Relaxed structures: MgZrPd2

The Mg and Zr atoms of MgZrPd2 were arranged in different patterns on the sites that they share. All patterns used one cell of 16 atoms with 8 of these sites, and the atoms and the lattice relaxed.

MgZrPd2 (P4/mmm), relaxed in r2SCAN (VASP):
{"group": "P4/mmm", "cell": {"a": 3.238, "c": 6.64}, "sites": [["Mg", "1a", 0, 0, 0], ["Pd", "2h", 0.5, 0.5, 0.2445], ["Zr", "1b", 0, 0, 0.5]]}

MgZrPd2 (P4/mmm), relaxed in PBEsol (VASP):
{"group": "P4/mmm", "cell": {"a": 3.198, "c": 6.654}, "sites": [["Mg", "1a", 0, 0, 0], ["Pd", "2h", 0.5, 0.5, 0.2438], ["Zr", "1b", 0, 0, 0.5]]}

MgZrPd2 (I4mm), relaxed in PBEsol (VASP):
{"group": "I4mm", "cell": {"a": 6.487, "c": 13.076}, "sites": [["Mg", "2a", 0, 0, 0.0056], ["Mg", "2a", 0, 0, 0.2469], ["Mg", "4b", 0, 0.5, 0.0001], ["Pd", "8c", 0.2393, 0.2393, 0.6258], ["Pd", "8c", 0.2482, 0.2482, 0.874], ["Zr", "2a", 0, 0, 0.4953], ["Zr", "2a", 0, 0, 0.7539], ["Zr", "4b", 0, 0.5, 0.2494]]}

MgZrPd2 (I-4m2), relaxed in PBEsol (VASP):
{"group": "I-4m2", "cell": {"a": 6.461, "c": 13.13}, "sites": [["Mg", "2a", 0, 0, 0], ["Mg", "2d", 0, 0.5, 0.75], ["Mg", "4f", 0, 0.5, 0.5014], ["Pd", "16j", 0.2447, 0.2469, 0.3753], ["Zr", "2b", 0, 0, 0.5], ["Zr", "2c", 0, 0.5, 0.25], ["Zr", "4e", 0, 0, 0.2472]]}

MgZrPd2 (Cmmm), relaxed in r2SCAN (VASP):
{"group": "Cmmm", "cell": {"a": 6.65, "b": 13.375, "c": 3.138}, "sites": [["Mg", "4i", 0, 0.1229, 0], ["Pd", "4f", 0.25, 0.25, 0.5], ["Pd", "4h", 0.2429, 0.5, 0.5], ["Zr", "4i", 0, 0.3723, 0]]}

MgZrPd2 (Cmmm), relaxed in PBEsol (VASP):
{"group": "Cmmm", "cell": {"a": 6.63, "b": 13.573, "c": 3.001}, "sites": [["Mg", "4i", 0, 0.1289, 0], ["Pd", "4f", 0.25, 0.25, 0.5], ["Pd", "4h", 0.2359, 0, 0.5], ["Zr", "4i", 0, 0.3773, 0]]}
